Crystal record: Ta2NbMoSe8 (P3m1)

Ta2NbMoSe8 was derived from Ta2WMoSe8 (P3m1; itself made from WSe2 by substitution) by replacing W by Nb.

Method
The geometry is from PBE+D3(BJ) (GPAW, 500 eV cutoff) under symmetry constraints.

Computing times, on virtual CPUs of a shared server
Method | k-points | One run
PBE+D3(BJ) (GPAW) | 12×12×2 | 2.1 min on 8 CPUs
r2SCAN (VASP) | 12×12×2 | not given
One run is the wall time to compute the 12-atom cell from scratch, at fixed geometry with those k-points, plus any analysis of its bands, orbitals and charges, which differs between methods.

The density of states is a broadened average over interpolated bands, and can be 20% or more from the value at the Fermi level itself. The orbitals' densities at the program's own Fermi level add up to more than the PBE+D3(BJ) density of states. Two such values in three are over 10% too low, and some by half.

Properties
Formation energy (eV/atom): PBE+D3(BJ) gives −0.781
Volume per atom (Å³): PBE+D3(BJ) gives 20.89
Density of states within 0.4 eV of E_F (states/eV per atom): PBE+D3(BJ) gives 0.52

It has no band gap in PBE+D3(BJ), and the states at the Fermi level are mainly Ta d, Nb d and Se p.

Structure
The crystal is trigonal (P3m1). Its primitive cell in POSCAR format:
Ta2NbMoSe8
1.0
-1.6927 2.9318 0
-1.6927 -2.9318 0
0 0 25.2606
Se Mo Ta Nb
8 1 2 1
Direct
0.3333 0.6667 0.4408
0.6667 0.3333 0.1892
0.3333 0.6667 0.3066
0.6667 0.3333 0.0598
0.3333 0.6667 0.9434
0.6667 0.3333 0.6926
0.3333 0.6667 0.8094
0.6667 0.3333 0.5583
0.3333 0.6667 0.1245
0.6667 0.3333 0.3737
0.3333 0.6667 0.6255
0.6667 0.3333 0.8764